Relaxed structures: Tl

In pure Tl, every Tl atom was replaced by Mg, Zn or Ag. Each began in the structure of Tl, and the atoms and the lattice relaxed within its symmetry.

Tl (P63/mmc), relaxed in LDA (GPAW):
{"group": "P6_3/mmc", "cell": {"a": 3.435, "c": 5.295}, "sites": [["Tl", "2c", "1/3", "2/3", 0.25]]}

Tl (P63/mmc), relaxed in rSCAN (GPAW):
{"group": "P6_3/mmc", "cell": {"a": 3.569, "c": 5.429}, "sites": [["Tl", "2c", "1/3", "2/3", 0.25]]}

Mg (P63/mmc), relaxed in rSCAN (GPAW):
{"group": "P6_3/mmc", "cell": {"a": 3.198, "c": 5.11}, "sites": [["Mg", "2c", "1/3", "2/3", 0.25]]}

Zn (P63/mmc), relaxed in LDA (GPAW):
{"group": "P6_3/mmc", "cell": {"a": 2.598, "c": 4.566}, "sites": [["Zn", "2c", "1/3", "2/3", 0.25]]}

Zn (P63/mmc), relaxed in rSCAN (GPAW):
{"group": "P6_3/mmc", "cell": {"a": 2.645, "c": 4.668}, "sites": [["Zn", "2c", "1/3", "2/3", 0.25]]}
